Relaxed structures: Mo2RuCu

Films of Mo2RuCu with (110) faces were cut to different thicknesses. Each has the bulk's composition, and bare surfaces. The in-plane lattice was held at the bulk's, and all atoms relaxed.

Mo2RuCu (P4mm), relaxed in r2SCAN:
{"group": "P4mm", "cell": {"a": 3.181, "c": 5.611}, "sites": [["Cu", "1b", 0.5, 0.5, 0.1231], ["Mo", "1a", 0, 0, 0.3599], ["Mo", "1b", 0.5, 0.5, 0.6284], ["Ru", "1a", 0, 0, 0.8886]]}

The (110) surface of Mo2RuCu (P4mm), 4.5 Å film, relaxed in r2SCAN:
8
Lattice="5.6121 0 0 0 4.4983 0 0 0 15.2377" pbc="T T F"
Mo 2.027 0 6.24
Cu 4.949 0 6.262
Ru 0.821 2.249 6.779
Mo 3.427 2.249 6.873
Mo 3.427 0 8.364
Ru 0.821 0 8.458
Mo 2.027 2.249 8.997
Cu 4.949 2.249 8.976

The (110) surface of Mo2RuCu (P4mm), 4.5 Å film, relaxed in PBEsol:
8
Lattice="5.5805 0 0 0 4.4733 0 0 0 15.2377" pbc="T T F"
Mo 2.022 0 6.236
Cu 4.921 0 6.268
Ru 0.809 2.237 6.79
Mo 3.41 2.237 6.872
Ru 0.809 0 8.447
Mo 3.41 0 8.366
Mo 2.022 2.237 9.001
Cu 4.921 2.237 8.969

The (110) surface of Mo2RuCu (P4mm), 6.7 Å film, relaxed in r2SCAN:
12
Lattice="5.6121 0 0 0 4.4983 0 0 0 17.4754" pbc="T T F"
Cu 4.91 0 6.361
Mo 2.058 0 6.607
Ru 0.662 2.249 6.631
Mo 3.586 2.249 6.554
Ru 0.642 0 8.738
Mo 3.596 0 8.738
Mo 2.107 2.249 8.738
Cu 4.896 2.249 8.738
Ru 0.662 2.249 10.845
Mo 2.058 0 10.869
Mo 3.586 2.249 10.921
Cu 4.91 0 11.114

The (110) surface of Mo2RuCu (P4mm), 6.7 Å film, relaxed in PBEsol:
12
Lattice="5.5805 0 0 0 4.4733 0 0 0 17.4754" pbc="T T F"
Cu 4.884 0 6.379
Mo 2.049 0 6.609
Ru 0.662 2.237 6.637
Mo 3.558 2.237 6.565
Ru 0.642 0 8.738
Mo 3.574 0 8.738
Mo 2.094 2.237 8.738
Cu 4.867 2.237 8.738
Ru 0.662 2.237 10.838
Mo 2.049 0 10.866
Mo 3.558 2.237 10.91
Cu 4.884 0 11.096

The (110) surface of Mo2RuCu (P4mm), 9.0 Å film, relaxed in r2SCAN:
16
Lattice="5.6121 0 0 0 4.4983 0 0 0 19.7131" pbc="T T F"
Cu 4.971 0 6.153
Mo 2.03 0 6.376
Ru 0.638 2.249 6.724
Mo 3.573 2.249 6.748
Mo 3.585 0 8.338
Ru 0.72 0 8.53
Mo 2.031 2.249 8.826
Cu 4.9 2.249 9.04
Cu 4.9 0 10.673
Mo 2.031 0 10.887
Ru 0.72 2.249 11.184
Mo 3.585 2.249 11.375
Ru 0.638 0 12.989
Mo 3.573 0 12.965
Mo 2.03 2.249 13.337
Cu 4.971 2.249 13.56

The (110) surface of Mo2RuCu (P4mm), 9.0 Å film, relaxed in PBEsol:
16
Lattice="5.5805 0 0 0 4.4733 0 0 0 19.7131" pbc="T T F"
Cu 4.942 0 6.146
Mo 2.038 0 6.191
Ru 0.771 2.237 6.74
Mo 3.452 2.237 6.782
Mo 3.481 0 8.273
Ru 0.737 0 8.375
Mo 2.006 2.237 8.95
Cu 4.894 2.237 9.064
Cu 4.894 0 10.649
Mo 2.006 0 10.763
Ru 0.737 2.237 11.338
Mo 3.481 2.237 11.44
Mo 3.452 0 12.931
Ru 0.771 0 12.973
Mo 2.038 2.237 13.522
Cu 4.942 2.237 13.567
